Relaxed structures: Ni2SiO4

In Ni2SiO4, every Ni atom was replaced by Fe, Pd or Pt. Each began in the structure of Ni2SiO4, and the atoms and the lattice relaxed within its symmetry.

Pd2SiO4 (Fd-3m), relaxed in PBEsol (VASP):
{"group": "Fd-3m", "origin": 2, "cell": {"a": 8.472}, "sites": [["O", "32e", 0.0119, 0.0119, 0.2381], ["Pd", "16d", 0, 0, 0.5], ["Si", "8a", 0.125, 0.125, 0.125]]}

Pt2SiO4 (Fd-3m), held on the lattice of Ni2SiO4, relaxed in PBEsol (VASP):
{"group": "Fd-3m", "origin": 2, "cell": {"a": 8.022}, "sites": [["O", "32e", 0.0118, 0.0118, 0.7382], ["Pt", "16c", 0, 0, 0], ["Si", "8b", 0.125, 0.125, 0.625]]}
